Relaxed structures: Rb2PtF6

Shear strain was applied to Rb2PtF6 between [11-20] and [1-100]. The strain is the decrease of the right angle between them, in hundredths of a radian. Only the atoms relaxed in the strained cells.

Rb2PtF6 (P-3m1), +0.75% shear strain between [11-20] and [1-100], relaxed in PBE:
{"group": "P-1", "cell": {"a": 4.99, "b": 6.072, "c": 6.092, "alpha": 119.68, "beta": 90.0, "gamma": 90.0}, "sites": [["F", "2i", 0.2849, 0.8442, 0.688], ["F", "2i", 0.2849, 0.313, 0.156], ["F", "2i", 0.2849, 0.8428, 0.1568], ["Pt", "1d", 0.5, 0, 0], ["Rb", "2i", 0.215, 0.3333, 0.6667]]}

Rb2PtF6 (P-3m1), +0.75% shear strain between [11-20] and [1-100], relaxed in r2SCAN:
{"group": "P-1", "cell": {"a": 4.769, "b": 5.931, "c": 5.95, "alpha": 119.68, "beta": 90.0, "gamma": 90.0}, "sites": [["F", "2i", 0.2783, 0.8404, 0.159], ["F", "2i", 0.2784, 0.3177, 0.1583], ["F", "2i", 0.2786, 0.8419, 0.6832], ["Pt", "1d", 0.5, 0, 0], ["Rb", "2i", 0.2109, 0.3333, 0.6663]]}

Rb2PtF6 (P-3m1), +1.5% shear strain between [11-20] and [1-100], relaxed in PBE:
{"group": "P-1", "cell": {"a": 4.99, "b": 6.052, "c": 6.092, "alpha": 119.35, "beta": 90.0, "gamma": 90.0}, "sites": [["F", "2i", 0.2848, 0.845, 0.689], ["F", "2i", 0.2848, 0.313, 0.1555], ["F", "2i", 0.285, 0.842, 0.157], ["Pt", "1d", 0.5, 0, 0], ["Rb", "2i", 0.215, 0.3334, 0.6667]]}

Rb2PtF6 (P-3m1), +1.5% shear strain between [11-20] and [1-100], relaxed in r2SCAN:
{"group": "P-1", "cell": {"a": 4.769, "b": 5.912, "c": 5.95, "alpha": 119.35, "beta": 90.0, "gamma": 90.0}, "sites": [["F", "2i", 0.2781, 0.8397, 0.1591], ["F", "2i", 0.2784, 0.3177, 0.1577], ["F", "2i", 0.2788, 0.8426, 0.684], ["Pt", "1d", 0.5, 0, 0], ["Rb", "2i", 0.2109, 0.3334, 0.666]]}

Rb2PtF6 (P-3m1), +2.25% shear strain between [11-20] and [1-100], relaxed in PBE:
{"group": "P-1", "cell": {"a": 4.99, "b": 6.032, "c": 6.092, "alpha": 119.03, "beta": 90.0, "gamma": 90.0}, "sites": [["F", "2i", 0.2848, 0.8457, 0.69], ["F", "2i", 0.2848, 0.3129, 0.1551], ["F", "2i", 0.2851, 0.8412, 0.1573], ["Pt", "1d", 0.5, 0, 0], ["Rb", "2i", 0.2149, 0.3334, 0.6667]]}

Rb2PtF6 (P-3m1), +2.25% shear strain between [11-20] and [1-100], relaxed in r2SCAN:
{"group": "P-1", "cell": {"a": 4.769, "b": 5.892, "c": 5.951, "alpha": 119.03, "beta": 90.0, "gamma": 90.0}, "sites": [["F", "2i", 0.2779, 0.839, 0.1593], ["F", "2i", 0.2784, 0.3177, 0.1571], ["F", "2i", 0.2789, 0.8433, 0.6849], ["Pt", "1d", 0.5, 0, 0], ["Rb", "2i", 0.2109, 0.3335, 0.6657]]}
